Relaxed structures: BaHOI

The amount of Cs in BaHOI was varied, by putting it in place of one Ba atom in cells of 64, 32 and 16 atoms. In each cell the atoms and the lattice relaxed.

BaHOI (Pnma), relaxed in r2SCAN (our DFT code):
{"group": "Pnma", "cell": {"a": 8.048, "b": 4.51, "c": 11.216}, "sites": [["Ba", "4c", 0.187, 0.25, 0.9189], ["H", "4c", 0.2123, 0.75, 0.0961], ["I", "4c", 0.0322, 0.75, 0.68], ["O", "4c", 0.1315, 0.75, 0.0326]]}

BaHOI (Pnma), relaxed in PBEsol (our DFT code):
{"group": "Pnma", "cell": {"a": 7.855, "b": 4.426, "c": 11.124}, "sites": [["Ba", "4c", 0.1868, 0.25, 0.9162], ["H", "4c", 0.2221, 0.75, 0.0943], ["I", "4c", 0.0359, 0.75, 0.6777], ["O", "4c", 0.1338, 0.75, 0.0324]]}

BaHOI (Pnma), relaxed in LDA (VASP):
{"group": "Pnma", "cell": {"a": 7.723, "b": 4.363, "c": 10.889}, "sites": [["Ba", "4c", 0.1872, 0.25, 0.9153], ["H", "4c", 0.2291, 0.75, 0.0962], ["I", "4c", 0.0359, 0.75, 0.6771], ["O", "4c", 0.1353, 0.75, 0.0351]]}

BaHOI (Pnma), relaxed in r2SCAN+D3(BJ)-ATM+SOC (our DFT code):
{"group": "Pnma", "cell": {"a": 8.005, "b": 4.489, "c": 11.106}, "sites": [["Ba", "4c", 0.1878, 0.25, 0.9187], ["H", "4c", 0.2138, 0.75, 0.0979], ["I", "4c", 0.0314, 0.75, 0.6802], ["O", "4c", 0.1321, 0.75, 0.0341]]}

BaHOI (Pnma), relaxed in HSE06 (our DFT code):
{"group": "Pnma", "cell": {"a": 8.035, "b": 4.502, "c": 11.393}, "sites": [["Ba", "4c", 0.1851, 0.25, 0.9182], ["H", "4c", 0.2126, 0.75, 0.0921], ["I", "4c", 0.0342, 0.75, 0.6791], ["O", "4c", 0.1318, 0.75, 0.0297]]}

BaHOI (Pnma), relaxed in AM05 (SIESTA):
{"group": "Pnma", "cell": {"a": 7.957, "b": 4.474, "c": 11.331}, "sites": [["Ba", "4c", 0.185, 0.25, 0.9161], ["H", "4c", 0.2221, 0.75, 0.091], ["I", "4c", 0.0379, 0.75, 0.6763], ["O", "4c", 0.1327, 0.75, 0.0302]]}

Cs substituting for Ba in BaHOI (Pnma), 6.25% Cs, relaxed in r2SCAN (our DFT code):
64
Lattice="-8.021 9.072 -0.0137 -8.021 -9.072 -0.0137 8.0406 0 11.3374" pbc="T T T"
O -6.959 -5.694 0.363
O -6.97 -1.116 0.371
O -6.97 3.384 0.371
O -6.959 7.962 0.363
Ba -9.532 -5.675 0.861
Ba -9.534 -1.129 0.888
Ba -1.511 -1.129 0.875
Ba -9.534 3.397 0.888
H -6.346 -5.717 1.108
H -6.35 -1.105 1.11
H -6.35 3.373 1.11
H -6.346 7.985 1.108
I -12.295 1.134 2.03
I -4.257 -3.363 2.054
I -4.249 1.134 2.075
I -4.257 5.631 2.054
I -8.229 -3.43 3.532
I -8.194 1.134 3.471
I -0.289 1.134 3.541
I -8.229 5.698 3.532
H -2.29 -5.718 4.501
H -10.311 -1.086 4.487
H -2.309 -1.117 4.549
H -2.309 3.385 4.549
Ba -5.482 -5.664 4.765
Ba -5.5 -1.143 4.774
Ba -5.5 3.411 4.774
Ba -5.482 7.932 4.765
O -2.972 -5.446 5.122
O -10.993 -1.358 5.108
O -2.935 -1.118 5.283
O -2.935 3.386 5.283
O 2.702 1.134 5.948
O -5.06 1.134 6.031
O -5.055 -3.385 6.054
O -5.055 5.653 6.054
Ba -2.478 -3.404 6.535
Ba -2.478 5.672 6.535
Ba -2.486 1.134 6.556
Cs -2.41 -7.938 6.695
H 2.082 1.134 6.687
H -5.673 -3.365 6.794
H -5.692 1.134 6.759
H -5.673 5.633 6.794
I 0.367 -5.55 7.784
I -7.654 -1.254 7.771
I 0.246 -1.132 7.772
I 0.246 3.4 7.772
I -3.718 -1.107 9.269
I -3.718 3.375 9.269
I -3.763 -5.547 9.353
I 4.258 -1.257 9.366
H -1.676 -7.938 10.179
H -1.646 -3.403 10.233
H -1.664 1.134 10.218
H -1.646 5.671 10.233
Ba -6.496 1.134 10.392
Ba 1.531 1.134 10.428
Ba 1.543 -3.4 10.481
Ba 1.543 5.668 10.481
O -1.049 -7.938 10.912
O -1.03 -3.392 10.975
O -1.039 1.134 10.954
O -1.03 5.66 10.975

Cs substituting for Ba in BaHOI (Pnma), 6.25% Cs, relaxed in PBEsol (our DFT code):
64
Lattice="-7.8429 8.8923 -0.0068 -7.8429 -8.8923 -0.0068 7.8526 0 11.2244" pbc="T T T"
O -6.787 -5.584 0.37
O -6.799 -1.093 0.376
O -6.799 3.316 0.376
O -6.787 7.807 0.37
Ba -9.317 -5.567 0.909
Ba -9.321 -1.106 0.92
Ba -1.474 -1.102 0.916
Ba -9.321 3.329 0.92
H -6.124 -5.619 1.086
H -13.967 -1.051 1.08
H -6.126 -1.079 1.084
H -6.126 3.302 1.084
I -4.18 -3.301 2.014
I -12.052 1.112 1.982
I -4.2 1.112 2.018
I -4.18 5.524 2.014
I -8.08 -3.367 3.54
I -8.075 1.112 3.501
I -8.08 5.59 3.54
I -0.314 1.112 3.553
H -2.176 -5.653 4.472
H -2.184 -1.086 4.524
H -10.019 -1.016 4.465
H -2.184 3.309 4.524
Ba -5.367 -5.556 4.687
Ba -5.381 -1.119 4.691
Ba -5.381 3.342 4.691
Ba -5.367 7.779 4.687
O -2.887 -5.354 5.069
O -10.73 -1.316 5.062
O -2.857 -1.097 5.233
O -2.857 3.32 5.233
O 2.628 1.112 5.891
O -4.96 -3.323 5.986
O -4.97 1.112 5.969
O -4.96 5.546 5.986
Ba -2.426 -3.342 6.496
Ba -2.441 1.112 6.529
Ba -2.426 5.565 6.496
H 1.951 1.112 6.596
Cs -2.376 -7.781 6.687
H -5.617 -3.289 6.71
H -5.644 1.112 6.677
H -5.617 5.512 6.71
I 0.386 -5.44 7.674
I -7.457 -1.23 7.667
I 0.265 -1.111 7.668
I 0.265 3.334 7.668
I -3.62 -1.085 9.207
I -3.62 3.308 9.207
I -3.655 -5.43 9.303
I 4.188 -1.239 9.31
H -1.732 -7.781 10.118
H -1.712 1.112 10.141
H -1.702 -3.354 10.168
H -1.702 5.577 10.168
Ba -6.367 1.112 10.266
Ba 1.486 1.112 10.296
Ba 1.495 -3.336 10.354
Ba 1.495 5.559 10.354
O -1.054 -7.781 10.822
O -1.034 -3.329 10.883
O -1.042 1.112 10.852
O -1.034 5.552 10.883

Cs substituting for Ba in BaHOI (Pnma), 6.25% Cs, relaxed in r2SCAN+D3(BJ)-ATM+SOC (our DFT code):
64
Lattice="-8.0054 9.0234 -0.0137 -8.0054 -9.0234 -0.0137 8.0252 0 11.1992" pbc="T T T"
O -6.945 -5.662 0.376
O -6.955 -1.112 0.383
O -6.955 3.368 0.383
O -6.945 7.918 0.376
Ba -9.517 -5.648 0.86
Ba -9.517 -1.123 0.894
Ba -1.511 -1.12 0.874
Ba -9.517 3.379 0.894
H -6.329 -5.681 1.118
H -6.324 -1.101 1.113
H -6.324 3.357 1.113
H -6.329 7.937 1.118
I -4.239 -3.344 2.013
I -12.257 1.128 1.994
I -4.236 1.128 2.031
I -4.239 5.6 2.013
I -8.203 -3.418 3.501
I -8.179 1.128 3.456
I -0.272 1.128 3.509
I -8.203 5.674 3.501
H -2.268 -5.702 4.436
H -10.273 -1.066 4.422
H -2.292 -1.116 4.472
H -2.292 3.372 4.472
Ba -5.471 -5.641 4.703
Ba -5.491 -1.137 4.706
Ba -5.491 3.393 4.706
Ba -5.471 7.896 4.703
O -2.964 -5.419 5.036
O -10.97 -1.348 5.023
O -2.927 -1.115 5.199
O -2.927 3.371 5.199
O 2.702 1.128 5.904
O -5.046 -3.368 5.992
O -5.047 1.128 5.97
O -5.046 5.624 5.992
Ba -2.469 -3.391 6.456
Ba -2.476 1.128 6.474
Ba -2.469 5.647 6.456
Cs -2.411 -7.895 6.614
H 2.056 1.128 6.62
H -5.671 -3.349 6.726
H -5.683 1.128 6.695
H -5.671 5.605 6.726
I 0.353 -5.531 7.682
I -7.652 -1.236 7.668
I 0.237 -1.128 7.673
I 0.237 3.384 7.673
I -3.769 -5.525 9.237
I -3.722 -1.099 9.16
I -3.722 3.355 9.16
I 4.237 -1.242 9.251
H -1.671 -7.895 10.028
H -1.655 -3.379 10.091
H -1.666 1.128 10.081
H -1.655 5.635 10.091
Ba 1.537 -3.383 10.346
Ba -6.479 1.128 10.265
Ba 1.53 1.128 10.296
Ba 1.537 5.639 10.346
O -1.048 -7.895 10.764
O -1.034 -3.374 10.828
O -1.038 1.128 10.812
O -1.034 5.63 10.828

Cs substituting for Ba in BaHOI (Pnma), 6.25% Cs, relaxed in HSE06 (our DFT code):
64
Lattice="-7.9956 9.0787 -0.0072 -7.9956 -9.0787 -0.0072 8.0056 0 11.5571" pbc="T T T"
O -6.932 -5.69 0.337
O -6.943 -1.116 0.347
O -6.943 3.385 0.347
O -6.932 7.959 0.337
Ba -9.488 -5.669 0.889
Ba -9.489 -1.133 0.91
Ba -1.492 -1.14 0.896
Ba -9.489 3.403 0.91
H -6.317 -5.701 1.077
H -6.323 -1.121 1.082
H -6.323 3.391 1.082
H -6.317 7.97 1.077
I -4.263 -3.365 2.079
I -12.274 1.135 2.082
I -4.263 5.634 2.079
I -4.26 1.135 2.157
I -8.141 1.135 3.502
I -8.216 -3.433 3.623
I -0.342 1.135 3.573
I -8.216 5.703 3.623
H -2.274 -5.635 4.635
H -10.27 -1.174 4.628
H -2.296 -1.136 4.702
H -2.296 3.405 4.702
Ba -5.442 -5.662 4.854
Ba -5.47 -1.153 4.878
Ba -5.47 3.422 4.878
Ba -5.442 7.931 4.854
O -2.958 -5.433 5.278
O -10.953 -1.376 5.271
O -2.92 -1.123 5.434
O -2.92 3.393 5.434
O 2.665 1.135 5.982
O -5.054 1.135 6.115
O -5.056 -3.385 6.154
O -5.056 5.655 6.154
Ba -2.495 -3.404 6.694
Ba -2.496 1.135 6.691
H 2.06 1.135 6.73
Ba -2.495 5.674 6.694
Cs -2.409 -7.944 6.827
H -5.675 1.135 6.849
H -5.685 -3.363 6.881
H -5.685 5.633 6.881
I 0.399 -5.557 7.947
I -7.597 -1.252 7.94
I 0.251 -1.122 7.935
I 0.251 3.392 7.935
I -3.699 -1.095 9.455
I -3.699 3.365 9.455
I -3.745 -5.556 9.562
I 4.25 -1.253 9.569
H -1.696 -7.944 10.453
H -1.666 -3.408 10.494
H -1.683 1.135 10.479
H -1.666 5.678 10.494
Ba -6.505 1.135 10.614
Ba 1.494 1.135 10.632
Ba 1.517 -3.398 10.674
Ba 1.517 5.667 10.674
O -1.068 -7.944 11.182
O -1.041 -3.392 11.225
O -1.058 1.135 11.211
O -1.041 5.661 11.225

Cs substituting for Ba in BaHOI (Pnma), 6.25% Cs, relaxed in AM05 (SIESTA):
64
Lattice="-7.9863 8.9601 -0.0073 -7.9863 -8.9601 -0.0073 7.9967 0 11.4477" pbc="T T T"
O -6.926 -5.626 0.345
O -6.926 7.866 0.345
O -6.94 -1.104 0.357
O -6.94 3.344 0.357
Ba -9.463 -5.608 0.944
Ba -9.472 -1.115 0.945
Ba -9.472 3.355 0.945
Ba -1.477 -1.112 0.951
H -14.223 -1.046 1.047
H -6.237 -5.674 1.054
H -6.245 -1.092 1.063
H -6.245 3.332 1.063
I -4.279 -3.325 2.021
I -12.311 1.12 1.976
I -4.291 1.12 2.019
I -4.279 5.565 2.021
I -8.229 -3.392 3.64
I -8.247 1.12 3.597
I -8.229 5.632 3.64
I -0.353 1.12 3.655
H -2.221 -5.697 4.614
H -10.208 -1.023 4.607
H -2.224 -1.07 4.654
H -2.224 3.31 4.654
Ba -5.446 -5.596 4.777
Ba -5.452 -1.124 4.769
Ba -5.452 3.364 4.769
Ba -5.446 7.836 4.777
O -2.957 -5.393 5.199
O -10.943 -1.327 5.191
O -2.92 -1.099 5.359
O -2.92 3.339 5.359
O 2.692 1.12 5.974
O -5.034 -3.339 6.081
O -5.046 1.12 6.06
O -5.034 5.579 6.081
Ba -2.488 -3.362 6.622
Ba -2.488 5.602 6.622
Ba -2.508 1.12 6.675
H 1.994 1.12 6.677
Cs -2.443 -7.84 6.842
H -5.714 -3.283 6.8
H -5.741 1.12 6.766
H -5.714 5.523 6.8
I 0.42 -5.466 7.787
I -7.567 -1.255 7.779
I 0.289 -1.103 7.787
I 0.289 3.343 7.787
I -3.669 -1.084 9.428
I -3.669 3.324 9.428
I -3.699 -5.453 9.538
I 4.287 -1.267 9.545
H -1.733 -3.393 10.418
H -1.744 1.12 10.389
H 6.222 1.12 10.381
H -1.733 5.633 10.418
Ba 1.502 -3.362 10.547
Ba -6.51 1.12 10.453
Ba 1.487 1.12 10.501
Ba 1.502 5.603 10.547
O -1.06 -7.84 11.069
O -1.038 -3.356 11.124
O -1.049 1.12 11.095
O -1.038 5.596 11.124

Cs substituting for Ba in BaHOI (Pnma), 12.5% Cs, relaxed in r2SCAN (our DFT code):
32
Lattice="0 -9.1641 0 7.9238 -4.582 0.0329 0.0473 4.582 11.5232" pbc="T T T"
O 1.068 -5.742 0.394
O 1.068 -1.131 0.394
Ba 6.421 -10.311 0.894
Ba 6.421 -5.726 0.894
H 1.651 -5.741 1.162
H 1.651 -1.132 1.162
I 3.73 -3.437 2.116
I 3.732 -8.019 2.2
I 7.766 -8.019 3.475
I 7.705 -3.437 3.515
H 5.669 -10.325 4.593
H 5.669 -5.712 4.593
Ba 2.506 -5.711 4.907
Ba 2.506 -1.162 4.907
O 5.009 -5.488 5.258
O 5.009 -1.385 5.258
O 2.672 -8.019 6.019
O 2.882 -3.437 6.221
Ba 5.483 -3.437 6.676
Cs 5.594 -8.019 6.765
H 2.132 1.146 6.818
H 2.266 -3.437 6.963
I 0.374 -5.815 8.048
I 0.374 -1.058 8.048
I 4.254 -5.65 9.512
I 4.254 -1.223 9.512
H 6.316 -8.019 10.406
H 6.36 -3.437 10.433
Ba 1.56 -3.437 10.673
Ba 1.593 1.146 10.706
O 6.905 -8.019 11.171
O 6.937 -3.437 11.206

Cs substituting for Ba in BaHOI (Pnma), 12.5% Cs, relaxed in PBEsol (our DFT code):
32
Lattice="0 -8.9983 0 7.7045 -4.4991 0.0422 0.0598 4.4991 11.4405" pbc="T T T"
O 1.057 -5.636 0.4
O 1.057 -1.113 0.4
Ba 6.23 -10.123 0.917
Ba 6.23 -5.624 0.917
H 1.672 -5.635 1.159
H 1.672 -1.114 1.159
I 3.595 -3.374 2.11
I 3.589 -7.873 2.182
I 7.507 -7.873 3.47
I 7.488 -3.374 3.487
H 5.586 -10.129 4.549
H 5.586 -5.618 4.549
Ba 2.43 -5.605 4.86
Ba 2.43 -1.143 4.86
O 4.906 -5.396 5.211
O 4.906 -1.353 5.211
O 2.584 -7.873 5.978
O 2.8 -3.374 6.182
Ba 5.362 -3.374 6.636
Cs 5.448 -7.873 6.744
H 2.011 1.125 6.77
H 2.17 -3.374 6.928
I 0.401 -5.706 7.992
I 0.401 -1.043 7.992
I 4.182 -5.539 9.454
I 4.182 -1.21 9.454
H 6.077 -7.873 10.35
H 6.124 -3.374 10.373
Ba 1.535 -3.374 10.583
Ba 1.574 1.125 10.61
O 6.701 -7.873 11.102
O 6.739 -3.374 11.133

Cs substituting for Ba in BaHOI (Pnma), 12.5% Cs, relaxed in r2SCAN+D3(BJ)-ATM+SOC (our DFT code):
32
Lattice="0 -9.0196 0 8.0743 -4.5098 0.0291 0.0438 4.5098 11.2463" pbc="T T T"
O 1.065 -5.65 0.409
O 1.065 -1.115 0.409
Ba 6.569 -10.147 0.937
Ba 6.569 -5.637 0.937
H 1.682 -5.656 1.15
H 1.682 -1.108 1.15
I 3.821 -7.892 2.044
I 3.818 -3.382 1.983
I 7.921 -7.892 3.509
I 7.871 -3.382 3.531
H 5.773 -10.097 4.467
H 5.773 -5.687 4.467
Ba 2.571 -5.628 4.743
Ba 2.571 -1.137 4.743
O 5.078 -5.428 5.081
O 5.078 -1.337 5.081
O 2.765 -7.892 5.911
O 2.98 -3.382 6.075
Ba 5.583 -3.382 6.496
Cs 5.649 -7.892 6.662
H 2.145 1.127 6.65
H 2.347 -3.382 6.802
I 0.353 -5.722 7.751
I 0.353 -1.042 7.751
I 4.316 -5.543 9.363
I 4.316 -1.222 9.363
H 6.424 -7.892 10.155
H 6.479 -3.382 10.18
Ba 1.548 -3.382 10.377
Ba 1.59 1.127 10.409
O 7.047 -7.892 10.892
O 7.088 -3.382 10.929

Cs substituting for Ba in BaHOI (Pnma), 12.5% Cs, relaxed in HSE06 (our DFT code):
32
Lattice="0 -9.1424 0 7.8953 -4.5712 0.0361 0.0504 4.5712 11.843" pbc="T T T"
O 1.081 -5.728 0.372
O 1.081 -1.129 0.372
Ba 6.419 -10.287 0.913
Ba 6.419 -5.712 0.913
H 1.657 -5.731 1.142
H 1.657 -1.125 1.142
I 3.684 -3.428 2.193
I 3.708 -8 2.267
I 7.744 -8 3.529
I 7.685 -3.428 3.536
H 5.642 -10.393 4.76
H 5.642 -5.606 4.76
Ba 2.513 -5.704 5.041
Ba 2.513 -1.153 5.041
O 4.995 -5.46 5.454
O 4.995 -1.397 5.454
O 2.637 -8 6.134
O 2.824 -3.428 6.364
Cs 5.589 -8 6.942
Ba 5.407 -3.428 6.894
H 2.106 1.143 6.936
H 2.203 -3.428 7.098
I 0.401 -5.807 8.326
I 0.401 -1.05 8.326
I 4.279 -5.632 9.776
I 4.279 -1.225 9.776
H 6.295 -8 10.756
H 6.338 -3.428 10.787
Ba 1.554 -3.428 10.974
Ba 1.587 1.143 11.01
O 6.881 -8 11.519
O 6.917 -3.428 11.556

Cs substituting for Ba in BaHOI (Pnma), 12.5% Cs, relaxed in AM05 (SIESTA):
32
Lattice="0 -9.0766 0 7.8608 -4.5383 0.0444 0.063 4.5383 11.6655" pbc="T T T"
O 1.071 -5.687 0.379
O 1.071 -1.12 0.379
Ba 6.393 -10.212 0.955
Ba 6.393 -5.672 0.955
H 1.722 -5.687 1.125
H 1.722 -1.121 1.125
I 3.651 -3.404 2.109
I 3.654 -7.942 2.176
I 7.671 -7.942 3.566
I 7.608 -3.404 3.601
H 5.683 -10.226 4.692
H 5.683 -5.658 4.692
Ba 2.498 -5.659 4.931
Ba 2.498 -1.149 4.931
O 4.977 -5.443 5.347
O 4.977 -1.364 5.347
O 2.644 -7.942 6.056
O 2.851 -3.404 6.268
Ba 5.419 -3.404 6.777
H 2.042 1.135 6.843
Cs 5.528 -7.942 6.898
H 2.188 -3.404 7.002
I 0.429 -5.764 8.113
I 0.429 -1.044 8.113
I 4.298 -5.585 9.7
I 4.298 -1.222 9.7
H 6.221 -7.942 10.61
H 6.246 -3.404 10.643
Ba 1.559 -3.404 10.774
Ba 1.587 1.135 10.806
O 6.871 -7.942 11.357
O 6.902 -3.404 11.387
